Computed properties of PdCu2Li2 (R-3m)

This crystal was derived from PdAu2Zn2 (R-3m) by replacing Au by Cu, then replacing Zn by Li.

r2SCAN: meta-GGA DFT (our DFT code), gave the structure
HSE03: hybrid DFT (our DFT code), relaxed for itself
PBEsol: plane-wave DFT (our DFT code), relaxed for itself
RPA@r2SCAN: random-phase approximation (VASP), at the r2SCAN geometry

Computing times, on virtual CPUs of a shared AMD EPYC server
Method | k-points | One run
r2SCAN (our DFT code) | 11×11×11 | 54 s on 1 CPU
r2SCAN (VASP) | 11×11×11 | not given
PBEsol (our DFT code) | 11×11×11 | 33 s on 1 CPU
r2SCAN+D3(BJ) (our DFT code) | 11×11×11 | 32 s on 1 CPU
HSE03 (our DFT code) | 9×9×9 | 32 s on 6 CPUs
RPA@r2SCAN (VASP) | n/a | not given
One run is the wall time to compute the 5-atom cell from scratch, at fixed geometry with those k-points, plus any analysis of its bands, orbitals and charges, which differs between methods. The RPA's time for a cell covers about twenty starts of its program, on the primitive cell and several k-meshes, which count as one run.

r2SCAN: This metal's shear constants change too much with the k-mesh or smearing to give. The RPA's numerical error is about 5 meV per atom in a crystal with a clear gap and 15 in one without, or at times three times that, so it doesn't resolve smaller differences. HSE03 tends to make a metal's bands too wide and its moments too large, so a GGA is often nearer to measurement. HSE03 is the screened hybrid HSE with about the range that was first printed for it, which is shorter than HSE06's. The density of states is a broadened average over interpolated bands, and can be 20% or more from the value at the Fermi level itself.

Formation energy (eV/atom): r2SCAN gives −0.160, PBEsol gives −0.154, RPA@r2SCAN gives −0.182
Volume per atom (Å³): r2SCAN gives 12.37, HSE03 gives 12.84, PBEsol gives 12.13
Bulk modulus (GPa): r2SCAN gives 77, PBEsol gives 81
Density of states at E_F (states/eV per atom): r2SCAN gives 0.25, HSE03 gives 0.21, PBEsol gives 0.26
Highest phonon at Γ (cm⁻¹): PBEsol gives 457

It has no band gap in r2SCAN. It has none in HSE03 either.

At 0 K, PBEsol finds no imaginary vibration at the zone centre.

The crystal is trigonal (R-3m). Its primitive cell in POSCAR format:
PdCu2Li2
1.0
2.0452 1.1808 4.2703
-2.0452 1.1808 4.2703
0 -2.3616 4.2703
Li Pd Cu
2 1 2
Direct
0.402 0.402 0.402
0.598 0.598 0.598
0 0 0
0.2005 0.2005 0.2005
0.7995 0.7995 0.7995